Relaxed structures: BaVS2O8

One point defect at a time was put into BaVS2O8: O vacancy (3-fold site); S vacancy. The perfect cell has 36 atoms. Its lattice was held, and the atoms relaxed.

BaVS2O8 (R-3), spin-polarized, relaxed in HSE06:
{"group": "R-3", "cell": {"a": 4.937, "c": 22.485}, "sites": [["Ba", "3a", 0, 0, 0], ["O", "6c", 0, 0, 0.3098], ["O", "18f", 0.018, 0.2927, 0.2241], ["S", "6c", 0, 0, 0.2439], ["V", "3b", 0, 0, 0.5]]}

BaVS2O8 (R-3), spin-polarized, relaxed in r2SCAN+D3(BJ):
{"group": "R-3", "cell": {"a": 4.907, "c": 21.907}, "sites": [["Ba", "3a", 0, 0, 0], ["O", "6c", 0, 0, 0.3128], ["O", "18f", 0.0124, 0.2931, 0.2245], ["S", "6c", 0, 0, 0.245], ["V", "3b", 0, 0, 0.5]]}

A neutral O vacancy (3-fold site) in BaVS2O8 (R-3), 36-atom cell, spin-polarized, relaxed in HSE06:
35
Lattice="0 -2.8502 7.4952 -7.4051 4.2754 0 -7.4051 -4.2754 0" pbc="T T T"
Ba -7.399 4.206 0.029
Ba -9.784 0.042 0.24
O -9.901 -2.885 0.494
O -4.966 -2.811 0.535
O -6.812 1.581 0.829
S -9.951 -2.871 1.975
S -4.977 -2.839 2.012
S -7.17 1.591 2.303
O -5.652 -4.087 2.428
O -10.805 -1.728 2.372
O -3.142 0.136 2.415
O -8.265 2.64 2.37
O -3.577 -2.829 2.474
O -8.575 -2.703 2.458
O -5.703 -1.658 2.489
O -7.859 0.265 2.532
V -12.495 -1.441 3.703
V -7.407 -1.407 3.748
V -2.488 -1.445 3.723
O -11.786 -3.073 4.777
O -8.854 -4.374 5.038
O -6.81 -3.053 5
O -9.128 -1.225 4.96
O -4.184 -1.197 5.033
O -11.307 -0.163 5.013
O -9.3 1.203 5.015
O -6.686 -5.467 5.096
O -6.359 -0.149 5.159
S -9.896 -0.072 5.437
S -4.916 0.017 5.444
S -7.465 -4.275 5.493
O -12.172 -4.099 6.9
O -9.862 -0.102 6.923
O -7.459 -4.215 6.974
Ba -4.902 -2.883 7.317

A neutral O vacancy (3-fold site) in BaVS2O8 (R-3), 36-atom cell, spin-polarized, relaxed in PBEsol:
35
Lattice="0 -2.825 7.3393 -7.3395 4.2375 0 -7.3395 -4.2375 0" pbc="T T T"
Ba -7.344 4.178 0.02
Ba -9.668 0.06 0.246
O -9.807 -2.852 0.428
O -4.914 -2.791 0.466
O -6.747 1.59 0.782
S -9.857 -2.841 1.922
S -4.933 -2.811 1.956
O -10.726 -1.688 2.324
S -7.061 1.623 2.28
O -8.193 2.665 2.337
O -5.633 -4.062 2.375
O -3.517 -2.811 2.426
O -8.463 -2.663 2.403
O -5.657 -1.605 2.424
O -3.115 0.109 2.359
O -7.749 0.279 2.54
V -12.447 -1.477 3.572
V -2.464 -1.434 3.647
V -7.332 -1.387 3.676
O -11.683 -3.039 4.648
O -8.812 -4.331 4.947
O -6.729 -3.016 4.881
O -9.036 -1.254 4.864
O -4.144 -1.226 4.917
O -11.248 -0.19 4.874
O -9.219 1.205 4.901
O -6.628 -5.46 4.994
O -6.339 -0.168 5.091
S -9.829 -0.085 5.318
S -4.87 0.006 5.344
S -7.401 -4.242 5.388
O -12.034 -4.062 6.807
O -9.805 -0.104 6.82
O -7.379 -4.176 6.883
Ba -4.856 -2.86 7.173

A neutral O vacancy (3-fold site) in BaVS2O8 (R-3), 36-atom cell, spin-polarized, relaxed in r2SCAN:
35
Lattice="0 -2.8446 7.3736 -7.3905 4.2669 0 -7.3905 -4.2669 0" pbc="T T T"
Ba -7.398 4.213 0.02
Ba -9.752 0.052 0.182
O -9.87 -2.866 0.445
O -4.941 -2.83 0.472
O -6.882 1.557 0.749
S -9.921 -2.86 1.931
S -4.96 -2.84 1.956
S -7.165 1.58 2.246
O -10.761 -1.701 2.339
O -5.649 -4.082 2.388
O -3.557 -2.826 2.428
O -8.535 -2.721 2.42
O -5.691 -1.641 2.412
O -3.153 0.139 2.366
O -8.236 2.662 2.354
O -7.879 0.262 2.506
V -12.471 -1.458 3.628
V -7.388 -1.406 3.685
V -2.483 -1.435 3.665
O -11.726 -3.046 4.763
O -6.774 -3.046 4.927
O -9.107 -1.235 4.905
O -4.185 -1.206 4.941
O -11.293 -0.153 4.916
O -9.265 1.209 4.935
O -6.68 -5.477 5.003
O -8.845 -4.348 4.981
O -6.353 -0.117 5.061
S -7.44 -4.271 5.419
S -9.881 -0.064 5.36
S -4.905 0.012 5.382
O -12.166 -4.144 6.849
O -7.417 -4.225 6.906
O -9.863 -0.081 6.852
Ba -4.895 -2.878 7.229

A neutral O vacancy (3-fold site) in BaVS2O8 (R-3), 36-atom cell, spin-polarized, relaxed in r2SCAN+D3(BJ):
35
Lattice="0 -2.8332 7.3022 -7.3609 4.2498 0 -7.3609 -4.2498 0" pbc="T T T"
Ba -7.374 4.199 0.015
Ba -9.704 0.057 0.164
O -9.827 -2.851 0.423
O -4.917 -2.825 0.444
O -6.891 1.537 0.71
S -9.877 -2.845 1.906
S -4.938 -2.83 1.925
S -7.14 1.57 2.212
O -10.704 -1.68 2.318
O -3.153 0.143 2.34
O -8.195 2.664 2.336
O -5.634 -4.066 2.362
O -3.536 -2.819 2.4
O -8.492 -2.724 2.396
O -5.664 -1.626 2.376
O -7.86 0.261 2.487
V -12.421 -1.46 3.586
V -2.475 -1.426 3.631
V -7.355 -1.403 3.651
O -11.661 -3.027 4.738
O -6.661 -5.467 4.949
O -8.815 -4.319 4.942
O -6.734 -3.035 4.885
O -9.071 -1.239 4.87
O -4.174 -1.208 4.896
O -11.253 -0.149 4.865
O -9.22 1.205 4.888
O -6.329 -0.1 5.009
S -9.844 -0.063 5.313
S -4.884 0.013 5.343
S -7.407 -4.257 5.374
O -12.123 -4.14 6.809
O -9.83 -0.073 6.805
O -7.378 -4.217 6.859
Ba -4.876 -2.867 7.17

A neutral S vacancy in BaVS2O8 (R-3), 36-atom cell, spin-polarized, relaxed in HSE06:
35
Lattice="0 -2.8502 7.4952 -7.4051 4.2754 0 -7.4051 -4.2754 0" pbc="T T T"
O -7.41 1.394 0.126
Ba -5.384 0.216 0.234
Ba -9.434 0.267 0.251
Ba -7.379 3.738 0.271
O -9.798 -2.83 0.732
O -4.957 -2.807 0.666
S -4.953 -2.836 2.115
S -9.848 -2.836 2.181
O -5.674 1.773 2.531
O -5.509 -4.125 2.573
O -3.565 -2.694 2.598
O -5.775 -1.728 2.637
O -1.17 -1.552 2.573
O -8.474 -2.79 2.731
O -10.604 -1.651 2.652
O -7.95 -0.226 2.654
O -3.114 0.206 2.654
V -12.422 -1.547 3.588
V -2.332 -1.433 3.621
V -7.473 -1.289 3.697
O -6.569 -5.454 4.798
O -11.279 -0.178 4.837
O -8.802 -4.531 4.947
O -6.888 -3.051 4.92
O -1.955 -2.962 4.862
O -11.815 -2.93 4.903
O -4.071 -1.059 4.862
O -6.313 -0.154 4.921
O -9.026 -1.072 4.983
S -7.386 -4.358 5.361
S -9.936 0.044 5.364
S -4.906 0.029 5.365
O -7.342 -4.441 6.816
O -4.871 0.035 6.824
O -9.984 0.102 6.822

A neutral S vacancy in BaVS2O8 (R-3), 36-atom cell, spin-polarized, relaxed in PBEsol:
35
Lattice="0 -2.825 7.3393 -7.3395 4.2375 0 -7.3395 -4.2375 0" pbc="T T T"
O -7.336 1.389 0.12
Ba -5.311 0.21 0.222
Ba -7.317 3.733 0.246
Ba -9.361 0.257 0.253
O -9.718 -2.811 0.635
O -4.913 -2.79 0.576
S -4.911 -2.813 2.038
S -9.763 -2.813 2.098
O -5.514 -4.095 2.509
O -3.504 -2.71 2.528
O -1.118 -1.516 2.488
O -5.627 1.707 2.45
O -8.37 -2.783 2.646
O -5.706 -1.665 2.562
O -10.511 -1.603 2.57
O -7.92 -0.201 2.57
O -3.117 0.185 2.576
V -12.32 -1.534 3.508
V -2.308 -1.427 3.541
V -7.403 -1.273 3.619
O -6.522 -5.451 4.727
O -11.214 -0.149 4.745
O -6.792 -3.009 4.829
O -11.661 -2.889 4.814
O -1.895 -2.924 4.79
O -4.04 -1.093 4.777
O -6.283 -0.121 4.843
O -8.76 -4.461 4.863
O -8.957 -1.106 4.897
S -7.325 -4.317 5.279
S -9.854 0.04 5.281
S -4.852 0.031 5.283
O -7.286 -4.395 6.748
O -4.808 0.043 6.755
O -9.909 0.092 6.753

A neutral S vacancy in BaVS2O8 (R-3), 36-atom cell, spin-polarized, relaxed in r2SCAN:
35
Lattice="0 -2.8446 7.3736 -7.3905 4.2669 0 -7.3905 -4.2669 0" pbc="T T T"
O -7.388 1.399 0.103
Ba -5.341 0.208 0.212
Ba -9.431 0.257 0.241
Ba -7.369 3.766 0.235
O -4.95 -2.808 0.602
O -9.783 -2.831 0.655
S -9.83 -2.832 2.111
S -4.946 -2.833 2.056
O -5.53 -4.116 2.522
O -3.548 -2.715 2.542
O -1.142 -1.542 2.511
O -5.67 1.737 2.473
O -5.749 -1.702 2.581
O -10.58 -1.632 2.58
O -7.952 -0.206 2.601
O -3.124 0.2 2.588
O -8.446 -2.795 2.66
V -12.403 -1.545 3.527
V -2.327 -1.436 3.56
V -7.454 -1.284 3.645
O -6.573 -5.473 4.744
O -6.856 -3.048 4.85
O -1.93 -2.957 4.812
O -11.747 -2.918 4.837
O -4.064 -1.08 4.802
O -11.28 -0.155 4.764
O -8.804 -4.501 4.889
O -9.031 -1.093 4.921
O -6.298 -0.126 4.865
S -7.377 -4.352 5.301
S -9.93 0.042 5.303
S -4.878 0.036 5.306
O -7.333 -4.434 6.762
O -4.832 0.049 6.77
O -9.99 0.097 6.766

A neutral S vacancy in BaVS2O8 (R-3), 36-atom cell, spin-polarized, relaxed in r2SCAN+D3(BJ):
35
Lattice="0 -2.8332 7.3022 -7.3609 4.2498 0 -7.3609 -4.2498 0" pbc="T T T"
O -7.356 1.395 0.09
Ba -5.309 0.205 0.197
Ba -9.399 0.25 0.23
Ba -7.342 3.763 0.216
O -9.745 -2.822 0.618
O -4.931 -2.799 0.569
S -4.927 -2.823 2.023
S -9.791 -2.821 2.073
O -5.653 1.713 2.448
O -5.52 -4.102 2.489
O -3.529 -2.714 2.509
O -5.722 -1.687 2.548
O -10.539 -1.619 2.54
O -1.124 -1.534 2.483
O -3.117 0.196 2.55
O -8.408 -2.784 2.621
O -7.926 -0.194 2.577
V -12.356 -1.541 3.49
V -2.315 -1.432 3.524
V -7.423 -1.276 3.613
O -6.554 -5.467 4.711
O -11.249 -0.141 4.725
O -6.817 -3.04 4.81
O -11.678 -2.903 4.798
O -1.914 -2.945 4.78
O -4.047 -1.085 4.767
O -6.269 -0.112 4.829
O -8.777 -4.473 4.852
O -9.009 -1.099 4.88
S -7.349 -4.338 5.264
S -9.898 0.041 5.266
S -4.848 0.04 5.27
O -7.306 -4.42 6.723
O -9.962 0.094 6.727
O -4.8 0.057 6.732
